Relaxed structures: Nb4V2Mo3

Films of Nb4V2Mo3 with (11-20) faces were cut to different thicknesses. Each has the bulk's composition, and bare surfaces. Indices refer to the conventional cell of the ordered crystal (P-3m1). The in-plane lattice was held at the bulk's, and all atoms relaxed.

The (11-20) surface of Nb4V2Mo3 (P-3m1), 4.5 Å film, relaxed in r2SCAN:
18
Lattice="8.1684 0 0 0 7.8383 0 0 0 15.24" pbc="T T F"
Nb 2.708 3.913 6.48
Nb 5.46 3.925 6.48
Mo 4.47 1.266 6.61
Nb 7.255 1.302 6.56
Nb 0.914 6.536 6.56
Mo 3.699 6.572 6.61
V 1.925 1.292 6.666
Mo 0 3.919 6.669
V 6.244 6.546 6.666
Mo 0 0 8.571
V 6.244 2.627 8.574
Mo 3.699 2.653 8.63
V 1.925 5.211 8.574
Mo 4.47 5.185 8.63
Nb 0.914 2.617 8.68
Nb 7.255 5.221 8.68
Nb 5.46 0.006 8.76
Nb 2.708 7.833 8.76

The (11-20) surface of Nb4V2Mo3 (P-3m1), 4.5 Å film, relaxed in PBEsol:
18
Lattice="8.1348 0 0 0 7.7597 0 0 0 15.24" pbc="T T F"
Nb 2.692 3.869 6.498
Nb 5.443 3.89 6.498
Mo 4.464 1.257 6.629
Nb 7.222 1.3 6.563
Nb 0.912 6.46 6.563
Mo 3.67 6.503 6.629
V 1.895 1.273 6.672
Mo 0 3.88 6.669
V 6.24 6.487 6.672
Mo 0 0 8.571
Mo 3.67 2.623 8.611
V 6.24 2.607 8.568
Mo 4.464 5.137 8.611
V 1.895 5.152 8.568
Nb 5.443 0.01 8.742
Nb 0.912 2.58 8.677
Nb 7.222 5.18 8.677
Nb 2.692 7.749 8.742

The (11-20) surface of Nb4V2Mo3 (P-3m1), 4.5 Å film, relaxed in r2SCAN+SOC:
18
Lattice="8.1723 0 0 0 7.8385 0 0 0 15.24" pbc="T T F"
Nb 2.708 3.912 6.48
Nb 5.464 3.926 6.48
Mo 4.473 1.266 6.611
Nb 7.257 1.303 6.56
Nb 0.916 6.535 6.56
Mo 3.7 6.572 6.611
V 1.925 1.291 6.667
Mo 0 3.919 6.669
V 6.247 6.547 6.667
Mo 0 0 8.571
V 6.247 2.628 8.573
Mo 3.7 2.653 8.629
V 1.925 5.211 8.573
Mo 4.473 5.186 8.629
Nb 0.916 2.616 8.68
Nb 7.257 5.222 8.68
Nb 5.464 0.007 8.76
Nb 2.708 7.832 8.76

The (11-20) surface of Nb4V2Mo3 (P-3m1), 6.7 Å film, relaxed in r2SCAN:
27
Lattice="8.1684 0 0 0 7.8383 0 0 0 17.4801" pbc="T T F"
Nb 7.291 1.313 6.506
Nb 2.686 3.928 6.458
Nb 5.482 3.911 6.458
Nb 0.877 6.525 6.506
V 1.945 1.312 6.558
Mo 4.503 1.305 6.564
Mo 0 3.919 6.556
Mo 3.666 6.534 6.564
V 6.223 6.526 6.558
Mo 0 0 8.74
Nb 5.475 0.01 8.74
Nb 0.924 2.623 8.74
Mo 3.684 2.637 8.74
V 6.319 2.625 8.74
V 1.849 5.214 8.74
Mo 4.485 5.201 8.74
Nb 7.244 5.215 8.74
Nb 2.694 7.829 8.74
V 1.945 1.312 10.923
Mo 4.503 1.305 10.916
Mo 0 3.919 10.924
Mo 3.666 6.534 10.916
V 6.223 6.526 10.923
Nb 7.291 1.313 10.974
Nb 2.686 3.928 11.022
Nb 5.482 3.911 11.022
Nb 0.877 6.525 10.974

The (11-20) surface of Nb4V2Mo3 (P-3m1), 6.7 Å film, relaxed in PBEsol:
27
Lattice="8.1348 0 0 0 7.7597 0 0 0 17.4801" pbc="T T F"
Nb 7.262 1.301 6.525
Nb 2.68 3.885 6.486
Nb 5.455 3.875 6.486
Nb 0.873 6.459 6.525
V 1.927 1.295 6.582
Mo 4.494 1.294 6.586
Mo 0 3.88 6.578
Mo 3.641 6.466 6.586
V 6.208 6.465 6.582
Mo 0 0 8.74
Nb 5.451 0.01 8.74
Nb 0.919 2.593 8.74
Mo 3.665 2.61 8.74
V 6.299 2.598 8.74
Mo 4.47 5.149 8.74
V 1.836 5.162 8.74
Nb 7.216 5.166 8.74
Nb 2.684 7.749 8.74
V 1.927 1.295 10.898
Mo 4.494 1.294 10.894
Mo 0 3.88 10.902
Mo 3.641 6.466 10.894
V 6.208 6.465 10.898
Nb 7.262 1.301 10.955
Nb 2.68 3.885 10.994
Nb 5.455 3.875 10.994
Nb 0.873 6.459 10.955

The (11-20) surface of Nb4V2Mo3 (P-3m1), 6.7 Å film, relaxed in r2SCAN+SOC:
27
Lattice="8.1723 0 0 0 7.8385 0 0 0 17.4801" pbc="T T F"
Nb 7.293 1.313 6.506
Nb 2.687 3.928 6.461
Nb 5.485 3.911 6.461
Nb 0.879 6.525 6.506
V 1.942 1.311 6.558
Mo 4.502 1.304 6.565
Mo 0 3.919 6.556
Mo 3.67 6.535 6.565
V 6.23 6.527 6.558
Mo 0 0 8.74
Nb 5.478 0.01 8.74
Nb 0.924 2.623 8.74
Mo 3.684 2.636 8.74
V 6.322 2.624 8.74
V 1.851 5.215 8.74
Mo 4.488 5.202 8.74
Nb 7.248 5.216 8.74
Nb 2.695 7.829 8.74
V 1.942 1.311 10.922
Mo 4.502 1.304 10.915
Mo 0 3.919 10.924
Mo 3.67 6.535 10.915
V 6.23 6.527 10.922
Nb 7.293 1.313 10.974
Nb 2.687 3.928 11.019
Nb 5.485 3.911 11.019
Nb 0.879 6.525 10.974

The (11-20) surface of Nb4V2Mo3 (P-3m1), 9.0 Å film, relaxed in r2SCAN:
36
Lattice="8.1684 0 0 0 7.8383 0 0 0 19.7201" pbc="T T F"
Nb 7.274 1.313 6.531
Nb 2.69 3.92 6.483
Nb 5.479 3.919 6.483
Nb 0.895 6.526 6.531
V 1.929 1.307 6.586
Mo 4.492 1.297 6.596
Mo 0 3.919 6.592
Mo 3.676 6.542 6.596
V 6.239 6.532 6.586
Mo 0 0 8.701
Nb 5.478 0.003 8.738
Nb 0.914 2.615 8.725
Mo 3.669 2.626 8.717
V 6.307 2.617 8.69
V 1.861 5.221 8.69
Mo 4.499 5.213 8.717
Nb 7.254 5.224 8.725
Nb 2.691 7.836 8.738
V 1.861 1.302 11.03
Mo 4.499 1.294 11.003
Nb 7.254 1.305 10.995
Mo 0 3.919 11.019
Nb 2.691 3.916 10.982
Nb 5.478 3.922 10.982
Nb 0.914 6.534 10.995
Mo 3.669 6.545 11.003
V 6.307 6.536 11.03
Mo 0 0 13.128
Mo 3.676 2.623 13.124
V 6.239 2.612 13.134
V 1.929 5.226 13.134
Mo 4.492 5.216 13.124
Nb 2.69 0 13.237
Nb 5.479 0 13.237
Nb 0.895 2.607 13.189
Nb 7.274 5.232 13.189

The (11-20) surface of Nb4V2Mo3 (P-3m1), 9.0 Å film, relaxed in PBEsol:
36
Lattice="8.1348 0 0 0 7.7597 0 0 0 19.7201" pbc="T T F"
Nb 7.244 1.298 6.549
Nb 2.678 3.882 6.517
Nb 5.456 3.878 6.517
Nb 0.891 6.462 6.549
V 1.909 1.291 6.608
Mo 4.475 1.278 6.616
Mo 0 3.88 6.611
Mo 3.66 6.482 6.616
V 6.225 6.469 6.608
Mo 0 0 8.71
Nb 5.453 0.003 8.746
Nb 0.909 2.587 8.734
Mo 3.649 2.599 8.726
V 6.287 2.589 8.7
V 1.848 5.171 8.7
Mo 4.485 5.16 8.726
Nb 7.225 5.173 8.734
Nb 2.682 7.756 8.746
V 1.848 1.291 11.02
Mo 4.485 1.28 10.995
Nb 7.225 1.293 10.986
Mo 0 3.88 11.01
Nb 2.682 3.877 10.974
Nb 5.453 3.883 10.974
Nb 0.909 6.467 10.986
Mo 3.649 6.479 10.995
V 6.287 6.469 11.02
Mo 0 0 13.109
Mo 3.66 2.602 13.104
V 6.225 2.589 13.112
V 1.909 5.17 13.112
Mo 4.475 5.158 13.104
Nb 2.678 0.002 13.203
Nb 0.891 2.582 13.172
Nb 7.244 5.178 13.172
Nb 5.456 7.758 13.203

The (11-20) surface of Nb4V2Mo3 (P-3m1), 9.0 Å film, relaxed in r2SCAN+SOC:
36
Lattice="8.1723 0 0 0 7.8385 0 0 0 19.7201" pbc="T T F"
Nb 7.276 1.312 6.53
Nb 2.691 3.92 6.486
Nb 5.482 3.918 6.486
Nb 0.896 6.526 6.53
V 1.929 1.305 6.585
Mo 4.492 1.294 6.595
Mo 0 3.919 6.591
Mo 3.68 6.545 6.595
V 6.243 6.534 6.585
Mo 0 0 8.701
Nb 5.48 0.003 8.739
Nb 0.914 2.615 8.724
Mo 3.671 2.625 8.717
V 6.311 2.617 8.691
V 1.862 5.222 8.691
Mo 4.501 5.213 8.717
Nb 7.258 5.224 8.724
Nb 2.692 7.836 8.739
V 1.862 1.303 11.029
Mo 4.501 1.294 11.003
Nb 7.258 1.304 10.996
Mo 0 3.919 11.019
Nb 2.692 3.916 10.981
Nb 5.48 3.922 10.981
Nb 0.914 6.534 10.996
Mo 3.671 6.544 11.003
V 6.311 6.536 11.029
Mo 0 0 13.13
Mo 3.68 2.625 13.125
V 6.243 2.614 13.136
V 1.929 5.224 13.136
Mo 4.492 5.213 13.125
Nb 2.691 0.001 13.234
Nb 0.896 2.607 13.19
Nb 7.276 5.232 13.19
Nb 5.482 7.837 13.234
